Relaxed structures: TiV4Mo

In TiV4Mo, every V atom was replaced by Mn, Nb or Ta. Each began in the structure of TiV4Mo, and the atoms and the lattice relaxed within its symmetry.

TiV4Mo (F-43m), relaxed in r2SCAN (our DFT code):
{"group": "F-43m", "cell": {"a": 7.009}, "sites": [["Mo", "4c", 0.25, 0.25, 0.25], ["Ti", "4a", 0, 0, 0], ["V", "16e", 0.1253, 0.1253, 0.6253]]}

TiV4Mo (F-43m), relaxed in AM05 (VASP):
{"group": "F-43m", "cell": {"a": 6.956}, "sites": [["Mo", "4c", 0.25, 0.25, 0.25], ["Ti", "4a", 0, 0, 0], ["V", "16e", 0.1251, 0.1251, 0.6251]]}

TiV4Mo (F-43m), relaxed in vdW-DF2 (VASP):
{"group": "F-43m", "cell": {"a": 7.153}, "sites": [["Mo", "4c", 0.25, 0.25, 0.25], ["Ti", "4a", 0, 0, 0], ["V", "16e", 0.1252, 0.1252, 0.6252]]}

TiV4Mo (F-43m), relaxed in TPSS (VASP):
{"group": "F-43m", "cell": {"a": 6.997}, "sites": [["Mo", "4c", 0.25, 0.25, 0.25], ["Ti", "4a", 0, 0, 0], ["V", "16e", 0.1252, 0.1252, 0.6252]]}

TiMn4Mo (F-43m), relaxed in AM05 (VASP):
{"group": "F-43m", "cell": {"a": 6.6}, "sites": [["Mn", "16e", 0.1263, 0.1263, 0.6263], ["Mo", "4c", 0.25, 0.25, 0.25], ["Ti", "4a", 0, 0, 0]]}

TiMn4Mo (F-43m), relaxed in TPSS (VASP):
{"group": "F-43m", "cell": {"a": 6.639}, "sites": [["Mn", "16e", 0.1261, 0.1261, 0.6261], ["Mo", "4c", 0.25, 0.25, 0.25], ["Ti", "4a", 0, 0, 0]]}

TiMn4Mo (F-43m), relaxed in HSE06 (our DFT code):
{"group": "F-43m", "cell": {"a": 6.6}, "sites": [["Mn", "16e", 0.1258, 0.1258, 0.6258], ["Mo", "4c", 0.25, 0.25, 0.25], ["Ti", "4a", 0, 0, 0]]}

TiNb4Mo (F-43m), relaxed in PBEsol (our DFT code):
{"group": "F-43m", "cell": {"a": 7.521}, "sites": [["Mo", "4c", 0.25, 0.25, 0.25], ["Nb", "16e", 0.1249, 0.1249, 0.6249], ["Ti", "4a", 0, 0, 0]]}

TiNb4Mo (F-43m), relaxed in AM05 (VASP):
{"group": "F-43m", "cell": {"a": 7.546}, "sites": [["Mo", "4c", 0.25, 0.25, 0.25], ["Nb", "16e", 0.125, 0.125, 0.625], ["Ti", "4a", 0, 0, 0]]}

TiNb4Mo (F-43m), relaxed in TPSS (VASP):
{"group": "F-43m", "cell": {"a": 7.57}, "sites": [["Mo", "4c", 0.25, 0.25, 0.25], ["Nb", "16e", 0.125, 0.125, 0.625], ["Ti", "4a", 0, 0, 0]]}

TiNb4Mo (F-43m), relaxed in HSE06 (our DFT code):
{"group": "F-43m", "cell": {"a": 7.545}, "sites": [["Mo", "4c", 0.25, 0.25, 0.25], ["Nb", "16e", 0.1251, 0.1251, 0.6251], ["Ti", "4a", 0, 0, 0]]}

TiTa4Mo (F-43m), relaxed in PBEsol (our DFT code):
{"group": "F-43m", "cell": {"a": 7.551}, "sites": [["Mo", "4c", 0.25, 0.25, 0.25], ["Ta", "16e", 0.1251, 0.1251, 0.6251], ["Ti", "4a", 0, 0, 0]]}

TiTa4Mo (F-43m), relaxed in AM05 (VASP):
{"group": "F-43m", "cell": {"a": 7.543}, "sites": [["Mo", "4c", 0.25, 0.25, 0.25], ["Ta", "16e", 0.125, 0.125, 0.625], ["Ti", "4a", 0, 0, 0]]}

TiTa4Mo (F-43m), relaxed in vdW-DF2 (VASP):
{"group": "F-43m", "cell": {"a": 7.79}, "sites": [["Mo", "4c", 0.25, 0.25, 0.25], ["Ta", "16e", 0.1251, 0.1251, 0.6251], ["Ti", "4a", 0, 0, 0]]}

TiTa4Mo (F-43m), relaxed in TPSS (VASP):
{"group": "F-43m", "cell": {"a": 7.597}, "sites": [["Mo", "4c", 0.25, 0.25, 0.25], ["Ta", "16e", 0.1251, 0.1251, 0.6251], ["Ti", "4a", 0, 0, 0]]}

TiTa4Mo (F-43m), relaxed in HSE06 (our DFT code):
{"group": "F-43m", "cell": {"a": 7.582}, "sites": [["Mo", "4c", 0.25, 0.25, 0.25], ["Ta", "16e", 0.1253, 0.1253, 0.6253], ["Ti", "4a", 0, 0, 0]]}

TiNb4Mo (F-43m), held on the lattice of TiV4Mo, relaxed in r2SCAN (our DFT code):
{"group": "F-43m", "cell": {"a": 7.009}, "sites": [["Mo", "4c", 0.25, 0.25, 0.25], ["Nb", "16e", 0.1248, 0.1248, 0.6248], ["Ti", "4a", 0, 0, 0]]}

TiNb4Mo (F-43m), held on the lattice of TiV4Mo, relaxed in PBEsol (our DFT code):
{"group": "F-43m", "cell": {"a": 6.958}, "sites": [["Mo", "4c", 0.25, 0.25, 0.25], ["Nb", "16e", 0.1248, 0.1248, 0.6248], ["Ti", "4a", 0, 0, 0]]}

TiNb4Mo (F-43m), held on the lattice of TiV4Mo, relaxed in AM05 (VASP):
{"group": "F-43m", "cell": {"a": 6.956}, "sites": [["Mo", "4c", 0.25, 0.25, 0.25], ["Nb", "16e", 0.1248, 0.1248, 0.6248], ["Ti", "4a", 0, 0, 0]]}

TiNb4Mo (F-43m), held on the lattice of TiV4Mo, relaxed in TPSS (VASP):
{"group": "F-43m", "cell": {"a": 6.997}, "sites": [["Mo", "4c", 0.25, 0.25, 0.25], ["Nb", "16e", 0.1248, 0.1248, 0.6248], ["Ti", "4a", 0, 0, 0]]}

TiNb4Mo (F-43m), held on the lattice of TiV4Mo, relaxed in HSE06 (our DFT code):
{"group": "F-43m", "cell": {"a": 6.968}, "sites": [["Mo", "4c", 0.25, 0.25, 0.25], ["Nb", "16e", 0.1248, 0.1248, 0.6248], ["Ti", "4a", 0, 0, 0]]}
